Relaxed structures: Y3PdAg2

In Y3PdAg2, one Pd atom in 6 was replaced by Li, Cd or Pt. All runs used one cell of 36 atoms, in which the atoms and the lattice relaxed.

Y3PdAg2 (P-3m1), relaxed in PBEsol:
{"group": "P-3m1", "cell": {"a": 5.004, "c": 6.144}, "sites": [["Ag", "2d", "1/3", "2/3", 0.8473], ["Pd", "1b", 0, 0, 0.5], ["Y", "1a", 0, 0, 0], ["Y", "2d", "1/3", "2/3", 0.3456]]}

Y3PdAg2 (P-3m1), relaxed in r2SCAN+SOC:
{"group": "P-3m1", "cell": {"a": 5.059, "c": 6.214}, "sites": [["Ag", "2d", "1/3", "2/3", 0.8465], ["Pd", "1b", 0, 0, 0.5], ["Y", "1a", 0, 0, 0], ["Y", "2d", "1/3", "2/3", 0.3452]]}

Y3PdAg2 (P-3m1), relaxed in HISS:
{"group": "P-3m1", "cell": {"a": 5.088, "c": 6.256}, "sites": [["Ag", "2d", "1/3", "2/3", 0.8446], ["Pd", "1b", 0, 0, 0.5], ["Y", "1a", 0, 0, 0], ["Y", "2d", "1/3", "2/3", 0.3446]]}

Y3PdAg2 (P-3m1), relaxed in HSE06:
{"group": "P-3m1", "cell": {"a": 5.08, "c": 6.245}, "sites": [["Ag", "2d", "1/3", "2/3", 0.8456], ["Pd", "1b", 0, 0, 0.5], ["Y", "1a", 0, 0, 0], ["Y", "2d", "1/3", "2/3", 0.3452]]}

Li substituting for Pd in Y3PdAg2 (P-3m1), 1 in 6, relaxed in r2SCAN:
{"group": "P-31m", "cell": {"a": 8.795, "c": 12.455}, "sites": [["Ag", "6k", 0, 0.3209, 0.6684], ["Ag", "6k", 0, 0.3347, 0.1711], ["Li", "1b", 0, 0, 0.5], ["Pd", "1a", 0, 0, 0], ["Pd", "2c", "1/3", "2/3", 0], ["Pd", "2d", "1/3", "2/3", 0.5], ["Y", "2e", 0, 0, 0.2409], ["Y", "4h", "1/3", "2/3", 0.2489], ["Y", "6k", 0, 0.3347, 0.9222], ["Y", "6k", 0, 0.3423, 0.4194]]}

Li substituting for Pd in Y3PdAg2 (P-3m1), 1 in 6, relaxed in PBEsol:
{"group": "P-31m", "cell": {"a": 8.696, "c": 12.308}, "sites": [["Ag", "6k", 0, 0.3206, 0.1687], ["Ag", "6k", 0, 0.3343, 0.6714], ["Li", "1a", 0, 0, 0], ["Pd", "1b", 0, 0, 0.5], ["Pd", "2c", "1/3", "2/3", 0], ["Pd", "2d", "1/3", "2/3", 0.5], ["Y", "2e", 0, 0, 0.2589], ["Y", "4h", "1/3", "2/3", 0.2507], ["Y", "6k", 0, 0.3349, 0.4222], ["Y", "6k", 0, 0.3424, 0.9197]]}

Li substituting for Pd in Y3PdAg2 (P-3m1), 1 in 6, relaxed in HISS:
{"group": "P-31m", "cell": {"a": 8.842, "c": 12.545}, "sites": [["Ag", "6k", 0, 0.3234, 0.1687], ["Ag", "6k", 0, 0.3351, 0.6707], ["Li", "1a", 0, 0, 0], ["Pd", "1b", 0, 0, 0.5], ["Pd", "2c", "1/3", "2/3", 0], ["Pd", "2d", "1/3", "2/3", 0.5], ["Y", "2e", 0, 0, 0.2585], ["Y", "4h", "1/3", "2/3", 0.2514], ["Y", "6k", 0, 0.3343, 0.4223], ["Y", "6k", 0, 0.3414, 0.9194]]}

Li substituting for Pd in Y3PdAg2 (P-3m1), 1 in 6, relaxed in HSE06:
{"group": "P-31m", "cell": {"a": 8.829, "c": 12.517}, "sites": [["Ag", "6k", 0, 0.3225, 0.1686], ["Ag", "6k", 0, 0.335, 0.671], ["Li", "1a", 0, 0, 0], ["Pd", "1b", 0, 0, 0.5], ["Pd", "2c", "1/3", "2/3", 0], ["Pd", "2d", "1/3", "2/3", 0.5], ["Y", "2e", 0, 0, 0.2587], ["Y", "4h", "1/3", "2/3", 0.2512], ["Y", "6k", 0, 0.3344, 0.4224], ["Y", "6k", 0, 0.3417, 0.9197]]}

Cd substituting for Pd in Y3PdAg2 (P-3m1), 1 in 6, relaxed in r2SCAN:
{"group": "P-31m", "cell": {"a": 8.802, "c": 12.466}, "sites": [["Ag", "6k", 0, 0.3236, 0.6709], ["Ag", "6k", 0, 0.3334, 0.1716], ["Cd", "1b", 0, 0, 0.5], ["Pd", "1a", 0, 0, 0], ["Pd", "2c", "1/3", "2/3", 0], ["Pd", "2d", "1/3", "2/3", 0.5], ["Y", "2e", 0, 0, 0.2405], ["Y", "4h", "1/3", "2/3", 0.2485], ["Y", "6k", 0, 0.3352, 0.9225], ["Y", "6k", 0, 0.3429, 0.4194]]}

Cd substituting for Pd in Y3PdAg2 (P-3m1), 1 in 6, relaxed in PBEsol:
{"group": "P-31m", "cell": {"a": 8.704, "c": 12.318}, "sites": [["Ag", "6k", 0, 0.3231, 0.6712], ["Ag", "6k", 0, 0.3335, 0.1719], ["Cd", "1b", 0, 0, 0.5], ["Pd", "1a", 0, 0, 0], ["Pd", "2c", "1/3", "2/3", 0], ["Pd", "2d", "1/3", "2/3", 0.5], ["Y", "2e", 0, 0, 0.2406], ["Y", "4h", "1/3", "2/3", 0.2488], ["Y", "6k", 0, 0.3353, 0.9225], ["Y", "6k", 0, 0.343, 0.4196]]}

Cd substituting for Pd in Y3PdAg2 (P-3m1), 1 in 6, relaxed in HISS:
{"group": "P-31m", "cell": {"a": 8.851, "c": 12.547}, "sites": [["Ag", "6k", 0, 0.3243, 0.1705], ["Ag", "6k", 0, 0.3331, 0.6711], ["Cd", "1a", 0, 0, 0], ["Pd", "1b", 0, 0, 0.5], ["Pd", "2c", "1/3", "2/3", 0], ["Pd", "2d", "1/3", "2/3", 0.5], ["Y", "2e", 0, 0, 0.2593], ["Y", "4h", "1/3", "2/3", 0.2516], ["Y", "6k", 0, 0.335, 0.4224], ["Y", "6k", 0, 0.3424, 0.9193]]}

Cd substituting for Pd in Y3PdAg2 (P-3m1), 1 in 6, relaxed in HSE06:
{"group": "P-31m", "cell": {"a": 8.839, "c": 12.525}, "sites": [["Ag", "6k", 0, 0.324, 0.3293], ["Ag", "6k", 0, 0.3335, 0.8286], ["Cd", "1b", 0, 0, 0.5], ["Pd", "1a", 0, 0, 0], ["Pd", "2c", "1/3", "2/3", 0], ["Pd", "2d", "1/3", "2/3", 0.5], ["Y", "2e", 0, 0, 0.2404], ["Y", "4h", "1/3", "2/3", 0.2484], ["Y", "6k", 0, 0.3351, 0.0774], ["Y", "6k", 0, 0.3428, 0.5805]]}

Pt substituting for Pd in Y3PdAg2 (P-3m1), 1 in 6, relaxed in r2SCAN:
{"group": "P-31m", "cell": {"a": 8.758, "c": 12.428}, "sites": [["Ag", "6k", 0, 0.3323, 0.6738], ["Ag", "6k", 0, 0.336, 0.1745], ["Pd", "1b", 0, 0, 0.5], ["Pd", "2c", "1/3", "2/3", 0], ["Pd", "2d", "1/3", "2/3", 0.5], ["Pt", "1a", 0, 0, 0], ["Y", "2e", 0, 0, 0.2468], ["Y", "4h", "1/3", "2/3", 0.25], ["Y", "6k", 0, 0.3309, 0.9235], ["Y", "6k", 0, 0.333, 0.4227]]}

Pt substituting for Pd in Y3PdAg2 (P-3m1), 1 in 6, relaxed in PBEsol:
{"group": "P-31m", "cell": {"a": 8.663, "c": 12.285}, "sites": [["Ag", "6k", 0, 0.3325, 0.6741], ["Ag", "6k", 0, 0.3358, 0.1747], ["Pd", "1b", 0, 0, 0.5], ["Pd", "2c", "1/3", "2/3", 0], ["Pd", "2d", "1/3", "2/3", 0.5], ["Pt", "1a", 0, 0, 0], ["Y", "2e", 0, 0, 0.2471], ["Y", "4h", "1/3", "2/3", 0.2501], ["Y", "6k", 0, 0.3311, 0.9235], ["Y", "6k", 0, 0.3331, 0.4229]]}

Pt substituting for Pd in Y3PdAg2 (P-3m1), 1 in 6, relaxed in r2SCAN+SOC:
{"group": "P-31m", "cell": {"a": 8.755, "c": 12.425}, "sites": [["Ag", "6k", 0, 0.3321, 0.3263], ["Ag", "6k", 0, 0.3362, 0.8255], ["Pd", "1b", 0, 0, 0.5], ["Pd", "2c", "1/3", "2/3", 0], ["Pd", "2d", "1/3", "2/3", 0.5], ["Pt", "1a", 0, 0, 0], ["Y", "2e", 0, 0, 0.2464], ["Y", "4h", "1/3", "2/3", 0.25], ["Y", "6k", 0, 0.3307, 0.0765], ["Y", "6k", 0, 0.333, 0.5773]]}

Pt substituting for Pd in Y3PdAg2 (P-3m1), 1 in 6, relaxed in HISS:
{"group": "P-31m", "cell": {"a": 8.802, "c": 12.509}, "sites": [["Ag", "6k", 0, 0.3317, 0.1727], ["Ag", "6k", 0, 0.3352, 0.6731], ["Pd", "1a", 0, 0, 0], ["Pd", "2c", "1/3", "2/3", 0], ["Pd", "2d", "1/3", "2/3", 0.5], ["Pt", "1b", 0, 0, 0.5], ["Y", "2e", 0, 0, 0.2539], ["Y", "4h", "1/3", "2/3", 0.2501], ["Y", "6k", 0, 0.3305, 0.4233], ["Y", "6k", 0, 0.3332, 0.9223]]}

Pt substituting for Pd in Y3PdAg2 (P-3m1), 1 in 6, relaxed in HSE06:
{"group": "P-31m", "cell": {"a": 8.79, "c": 12.487}, "sites": [["Ag", "6k", 0, 0.332, 0.6732], ["Ag", "6k", 0, 0.3355, 0.1737], ["Pd", "1b", 0, 0, 0.5], ["Pd", "2c", "1/3", "2/3", 0], ["Pd", "2d", "1/3", "2/3", 0.5], ["Pt", "1a", 0, 0, 0], ["Y", "2e", 0, 0, 0.2463], ["Y", "4h", "1/3", "2/3", 0.25], ["Y", "6k", 0, 0.3307, 0.9235], ["Y", "6k", 0, 0.3331, 0.4226]]}
